Relaxed structures: In3GaAs4

Biaxial strain was applied to In3GaAs4 in the (001) plane. Positive strain is tensile. The atoms and the rest of the lattice relaxed, so that the only stress is the imposed one.

In3GaAs4 (I4/mmm), unstable to distortion according to a learned potential, relaxed in r2SCAN (VASP):
{"group": "I4/mmm", "cell": {"a": 5.617, "c": 11.195}, "sites": [["As", "4c", 0, 0.5, 0], ["As", "4e", 0, 0, 0.2366], ["Ga", "2a", 0, 0, 0], ["In", "2b", 0, 0, 0.5], ["In", "4d", 0, 0.5, 0.25]]}

In3GaAs4 (I4/mmm), unstable to distortion according to a learned potential, relaxed in PBEsol (VASP):
{"group": "I4/mmm", "cell": {"a": 5.585, "c": 11.14}, "sites": [["As", "4c", 0, 0.5, 0], ["As", "4e", 0, 0, 0.2366], ["Ga", "2a", 0, 0, 0], ["In", "2b", 0, 0, 0.5], ["In", "4d", 0, 0.5, 0.25]]}

In3GaAs4 (I4/mmm), -1.6% biaxial strain in the (001) plane, relaxed in r2SCAN (VASP):
{"group": "I4/mmm", "cell": {"a": 5.527, "c": 11.291}, "sites": [["As", "4c", 0, 0.5, 0], ["As", "4e", 0, 0, 0.2355], ["Ga", "2a", 0, 0, 0], ["In", "2b", 0, 0, 0.5], ["In", "4d", 0, 0.5, 0.25]]}

In3GaAs4 (I4/mmm), -1.6% biaxial strain in the (001) plane, relaxed in PBEsol (VASP):
{"group": "I4/mmm", "cell": {"a": 5.496, "c": 11.219}, "sites": [["As", "4c", 0, 0.5, 0], ["As", "4e", 0, 0, 0.2356], ["Ga", "2a", 0, 0, 0], ["In", "2b", 0, 0, 0.5], ["In", "4d", 0, 0.5, 0.25]]}

In3GaAs4 (I4/mmm), -0.8% biaxial strain in the (001) plane, relaxed in r2SCAN (VASP):
{"group": "I4/mmm", "cell": {"a": 5.572, "c": 11.236}, "sites": [["As", "4c", 0, 0.5, 0], ["As", "4e", 0, 0, 0.2362], ["Ga", "2a", 0, 0, 0], ["In", "2b", 0, 0, 0.5], ["In", "4d", 0, 0.5, 0.25]]}

In3GaAs4 (I4/mmm), -0.8% biaxial strain in the (001) plane, relaxed in PBEsol (VASP):
{"group": "I4/mmm", "cell": {"a": 5.54, "c": 11.178}, "sites": [["As", "4c", 0, 0.5, 0], ["As", "4e", 0, 0, 0.2361], ["Ga", "2a", 0, 0, 0], ["In", "2b", 0, 0, 0.5], ["In", "4d", 0, 0.5, 0.25]]}

In3GaAs4 (I4/mmm), +0.8% biaxial strain in the (001) plane, relaxed in r2SCAN (VASP):
{"group": "I4/mmm", "cell": {"a": 5.661, "c": 11.159}, "sites": [["As", "4c", 0, 0.5, 0], ["As", "4e", 0, 0, 0.2368], ["Ga", "2a", 0, 0, 0], ["In", "2b", 0, 0, 0.5], ["In", "4d", 0, 0.5, 0.25]]}

In3GaAs4 (I4/mmm), +0.8% biaxial strain in the (001) plane, relaxed in PBEsol (VASP):
{"group": "I4/mmm", "cell": {"a": 5.63, "c": 11.108}, "sites": [["As", "4c", 0, 0.5, 0], ["As", "4e", 0, 0, 0.2368], ["Ga", "2a", 0, 0, 0], ["In", "2b", 0, 0, 0.5], ["In", "4d", 0, 0.5, 0.25]]}

In3GaAs4 (I4/mmm), +1.6% biaxial strain in the (001) plane, relaxed in r2SCAN (VASP):
{"group": "I4/mmm", "cell": {"a": 5.706, "c": 11.123}, "sites": [["As", "4c", 0, 0.5, 0], ["As", "4e", 0, 0, 0.2369], ["Ga", "2a", 0, 0, 0], ["In", "2b", 0, 0, 0.5], ["In", "4d", 0, 0.5, 0.25]]}

In3GaAs4 (I4/mmm), +1.6% biaxial strain in the (001) plane, relaxed in PBEsol (VASP):
{"group": "I4/mmm", "cell": {"a": 5.674, "c": 11.079}, "sites": [["As", "4c", 0, 0.5, 0], ["As", "4e", 0, 0, 0.2369], ["Ga", "2a", 0, 0, 0], ["In", "2b", 0, 0, 0.5], ["In", "4d", 0, 0.5, 0.25]]}

In3GaAs4 (I4/mmm), +1.6% biaxial strain in the (001) plane, other dimensions held, relaxed in r2SCAN (VASP):
{"group": "I4/mmm", "cell": {"a": 5.706, "c": 11.197}, "sites": [["As", "4c", 0, 0.5, 0], ["As", "4e", 0, 0, 0.2365], ["Ga", "2a", 0, 0, 0], ["In", "2b", 0, 0, 0.5], ["In", "4d", 0, 0.5, 0.25]]}

In3GaAs4 (I4/mmm), +1.6% biaxial strain in the (001) plane, other dimensions held, relaxed in PBEsol (VASP):
{"group": "I4/mmm", "cell": {"a": 5.674, "c": 11.14}, "sites": [["As", "4c", 0, 0.5, 0], ["As", "4e", 0, 0, 0.2366], ["Ga", "2a", 0, 0, 0], ["In", "2b", 0, 0, 0.5], ["In", "4d", 0, 0.5, 0.25]]}
